Relaxed structures: MgAl2Se4

In MgAl2Se4, every Al atom was replaced by Ga or In. Each began in the structure of MgAl2Se4, and the atoms and the lattice relaxed within its symmetry.

MgGa2Se4 (P-42m), held on the lattice of MgAl2Se4, relaxed in r2SCAN (VASP):
{"group": "P-42m", "cell": {"a": 5.46, "c": 5.924}, "sites": [["Ga", "2f", 0, 0.5, 0.5], ["Mg", "1a", 0, 0, 0], ["Se", "4n", 0.2688, 0.2688, 0.2525]]}

MgGa2Se4 (P-42m), held on the lattice of MgAl2Se4, relaxed in PBEsol (VASP):
{"group": "P-42m", "cell": {"a": 5.436, "c": 5.879}, "sites": [["Ga", "2f", 0, 0.5, 0.5], ["Mg", "1a", 0, 0, 0], ["Se", "4n", 0.2732, 0.2732, 0.249]]}

MgGa2Se4 (P-42m), held on the lattice of MgAl2Se4, relaxed in LDA (GPAW):
{"group": "P-42m", "cell": {"a": 5.389, "c": 5.784}, "sites": [["Ga", "2f", 0, 0.5, 0.5], ["Mg", "1a", 0, 0, 0], ["Se", "4n", 0.2747, 0.2747, 0.2451]]}
